Crystal record: CdCoO2 (R3m)

This crystal was derived from CdZnO2 (R3m; itself made from ZnO by substitution) by replacing Zn by Co.

How was it computed?
PBE: plane-wave DFT (VASP), gave the structure
MACE-MPA-0: machine-learned potential, relaxed for itself

Computing times, on virtual CPUs of a shared server
Method | k-points | One run
PBE (VASP) | 12×12×12 | 5.3 min on 2 CPUs
MACE-MPA-0 | n/a | under 1 s on 1 CPU
One run is the wall time to compute the 4-atom cell from scratch, at fixed geometry with those k-points, plus any analysis of its bands, orbitals and charges, which differs between methods.

The density of states is a broadened average over interpolated bands, and can be 20% or more from the value at the Fermi level itself. The orbitals' densities at the program's own Fermi level add up to more than the PBE density of states. Two such values in three are over 10% too low, and some by half. PBE often misses the gap of magnetic compounds like this one. The Fermi velocity is from interpolated bands, which at times puts it 10 to 20% too low. Bulk CdCoO2 was computed with parallel spins. At its relaxed geometry under PBE, one antiparallel start ends about 45 meV per magnetic atom lower, so the moment, gap and stability given are not the ground state's.

Where are the atoms?
The crystal is trigonal (R3m). Its primitive cell in POSCAR format:
CdCoO2
1.0
1.6963 2.938 0
-1.6963 2.938 0
0 -1.9587 5.7162
O Co Cd
2 1 1
Direct
0.3661 0.3661 0.0982
0.888 0.888 0.6639
0.9998 0.9998 0.9992
0.4962 0.4962 0.4886

What does the calculation predict?
Formation energy (eV/atom): PBE gives −0.765
Spin moment per atom (μB): PBE gives 0.76
Volume per atom (Å³): PBE gives 14.24, MACE-MPA-0 gives 14.42
Bulk modulus (GPa): MACE-MPA-0 gives 116
Density of states at E_F (states/eV per atom): PBE gives 0.26
Mean Fermi velocity (10⁵ m/s): PBE gives 1.4

It has no band gap in PBE, and the states at the Fermi level are mainly Co d.

What is known of its stability?
At 0 K, MACE-MPA-0 finds no imaginary vibration in a supercell of 16 atoms.